Relaxed structures: SrCd2Sb2

Biaxial strain was applied to SrCd2Sb2 in the (10-10) plane. Positive strain is tensile. The atoms and the rest of the lattice relaxed, so that the only stress is the imposed one.

SrCd2Sb2 (P-3m1), +0.75% biaxial strain in the (10-10) plane, relaxed in PBE (VASP):
{"group": "C2/m", "cell": {"a": 8.262, "b": 4.83, "c": 7.954, "beta": 90.1}, "sites": [["Cd", "4i", 0.1682, 0.5, 0.632], ["Sb", "4i", 0.1661, 0.5, 0.2509], ["Sr", "2a", 0, 0, 0]]}

SrCd2Sb2 (P-3m1), +1.5% biaxial strain in the (10-10) plane, relaxed in PBE (VASP):
{"group": "C2/m", "cell": {"a": 8.222, "b": 4.866, "c": 8.013, "beta": 90.19}, "sites": [["Cd", "4i", 0.1698, 0.5, 0.6316], ["Sb", "4i", 0.1655, 0.5, 0.2518], ["Sr", "2a", 0, 0, 0]]}

SrCd2Sb2 (P-3m1), +2.25% biaxial strain in the (10-10) plane, relaxed in PBE (VASP):
{"group": "C2/m", "cell": {"a": 8.182, "b": 4.902, "c": 8.072, "beta": 90.3}, "sites": [["Cd", "4i", 0.1713, 0.5, 0.6311], ["Sb", "4i", 0.165, 0.5, 0.2527], ["Sr", "2a", 0, 0, 0]]}

SrCd2Sb2 (P-3m1), +2.25% biaxial strain in the (10-10) plane, other dimensions held, relaxed in PBE (VASP):
{"group": "C2/m", "cell": {"a": 8.303, "b": 4.902, "c": 8.072, "beta": 90.0}, "sites": [["Cd", "4i", 0.1696, 0.5, 0.6323], ["Sb", "4i", 0.1655, 0.5, 0.2534], ["Sr", "2a", 0, 0, 0]]}
